Relaxed structures: La2Si2O7

The amount of Bi in La2Si2O7 was varied, by putting it in place of one Si atom (site 2 of 2) in cells of 44 and 22 atoms. In each cell the atoms and the lattice relaxed.

Bi substituting for Si (site 2 of 2) in La2Si2O7 (P21/m), 12.5% Bi, spin-polarized, relaxed in r2SCAN:
44
Lattice="3.0854 0 7.3228 0 8.7844 0 -10.3178 0 -0.0234" pbc="T T T"
O -8.841 5.238 0.278
O -3.746 5.227 0.332
O -8.841 7.939 0.278
O -3.746 7.95 0.332
Si -9.321 6.588 1.05
Si -4.238 6.588 1.055
O -0.585 6.588 1.411
O -5.79 6.588 1.464
La -6.98 4.403 1.812
La -1.821 4.437 1.81
La -1.821 8.74 1.81
La -6.98 8.774 1.812
O -8.042 2.196 2.293
O -2.744 2.196 2.351
O -8.37 6.588 2.433
O -3.272 6.588 2.429
O -4.977 0.822 2.961
O 0.052 0.827 3.037
O -4.977 3.57 2.961
O 0.052 3.565 3.037
Si -4.146 2.196 3.139
Si 0.922 2.196 3.197
Si -3.112 6.588 4.096
O -7.336 4.638 4.234
O -7.336 8.539 4.234
O -2.32 5.193 4.348
O -2.32 7.984 4.348
Bi -7.992 6.588 4.548
O -3.862 2.196 4.818
O 1.241 2.196 4.841
O -4.578 6.588 4.801
O 0.357 6.588 5.03
La -5.28 0.11 5.45
La -5.28 4.282 5.45
La -0.342 0.084 5.491
La -0.342 4.308 5.491
O -6.559 2.196 5.925
O -1.408 2.196 5.88
Si -2.965 2.196 6.236
Si 2.169 2.196 6.235
O -3.447 0.846 6.959
O 1.629 0.844 6.967
O -3.447 3.546 6.959
O 1.629 3.548 6.967

Bi substituting for Si (site 2 of 2) in La2Si2O7 (P21/m), 12.5% Bi, spin-polarized, relaxed in PBEsol:
44
Lattice="3.0639 0 7.2772 0 8.706 0 -10.3286 0 0.0116" pbc="T T T"
O -8.85 5.175 0.293
O -3.745 5.162 0.329
O -8.85 7.884 0.293
O -3.745 7.897 0.329
Si -4.252 6.53 1.046
Si -9.344 6.53 1.063
O -0.604 6.53 1.391
O -5.811 6.53 1.458
La -7.008 4.378 1.836
La -1.845 4.407 1.81
La -7.008 8.681 1.836
La -1.845 8.652 1.81
O -8.062 2.177 2.299
O -2.765 2.177 2.335
O -8.377 6.53 2.448
O -3.273 6.53 2.422
O -5.011 0.796 2.961
O 0.026 0.802 3.015
O -5.011 3.557 2.961
O 0.026 3.551 3.015
Si -4.174 2.177 3.127
Si 0.902 2.177 3.164
Si -3.109 6.53 4.097
O -7.326 4.6 4.242
O -7.326 8.459 4.242
O -2.31 5.127 4.33
O -2.31 7.933 4.33
Bi -8.027 6.53 4.583
O -3.892 2.177 4.814
O 1.208 2.177 4.819
O -4.576 6.53 4.815
O 0.32 6.53 5.009
La -5.29 0.114 5.438
La -5.29 4.239 5.438
La -0.348 0.097 5.459
La -0.348 4.256 5.459
O -6.574 2.177 5.923
O -1.424 2.177 5.88
Si -2.988 2.177 6.239
Si 2.161 2.177 6.209
O 1.608 0.819 6.937
O 1.608 3.534 6.937
O -3.483 0.821 6.957
O -3.483 3.533 6.957

Bi substituting for Si (site 2 of 2) in La2Si2O7 (P21/m), 25% Bi, spin-polarized, relaxed in r2SCAN:
22
Lattice="-5.193 0 0.0061 2.1134 0 -7.2987 0 -8.9053 0" pbc="T T T"
O -1.586 -3.589 -6.997
O -1.586 -0.864 -6.997
Si -2.064 -2.226 -6.243
O 1.557 -2.226 -5.885
La 0.305 -4.423 -5.482
La 0.305 -0.03 -5.482
O -0.727 -6.679 -4.99
O -1.074 -2.226 -4.881
O -2.967 -8.045 -4.306
O -2.967 -5.313 -4.306
Si -2.1 -6.679 -4.151
O -0.197 -4.186 -3.033
O -0.197 -0.267 -3.033
Bi -0.878 -2.226 -2.763
O -1.824 -6.679 -2.476
O -2.917 -2.226 -2.426
La -3.337 -8.729 -1.823
La -3.337 -4.629 -1.823
O -4.523 -6.679 -1.358
Si -0.911 -6.679 -1.072
O -1.425 -8.029 -0.345
O -1.425 -5.329 -0.345

Bi substituting for Si (site 2 of 2) in La2Si2O7 (P21/m), 25% Bi, spin-polarized, relaxed in PBEsol:
22
Lattice="-5.1954 0 0.0213 2.1357 0 -7.2747 0 -8.8207 0" pbc="T T T"
O -1.567 -3.574 -6.975
O -1.567 -0.836 -6.975
Si -2.055 -2.205 -6.223
O 1.561 -2.205 -5.874
La 0.308 -4.371 -5.455
La 0.308 -0.04 -5.455
O -0.716 -6.616 -4.98
O -1.048 -2.205 -4.864
O -2.971 -7.988 -4.284
O -2.971 -5.243 -4.284
Si -2.098 -6.616 -4.139
O -0.158 -4.153 -3.023
O -0.158 -0.258 -3.023
Bi -0.867 -2.205 -2.735
O -1.83 -6.616 -2.455
O -2.912 -2.205 -2.387
La -3.323 -8.64 -1.81
La -3.323 -4.592 -1.81
O -4.511 -6.616 -1.329
Si -0.902 -6.616 -1.051
O -1.428 -7.972 -0.328
O -1.428 -5.259 -0.328
